Relaxed structures: Nb6InSn

In Nb6InSn, every Sn atom was replaced by Si, Ga or Pb. Each began in the structure of Nb6InSn, and the atoms and the lattice relaxed within its symmetry.

Nb6InGa (Pm-3), held on the lattice of Nb6InSn, relaxed in PBEsol (VASP):
{"group": "Pm-3", "cell": {"a": 5.257}, "sites": [["Ga", "1a", 0, 0, 0], ["In", "1b", 0.5, 0.5, 0.5], ["Nb", "6g", 0, 0.243, 0.5]]}
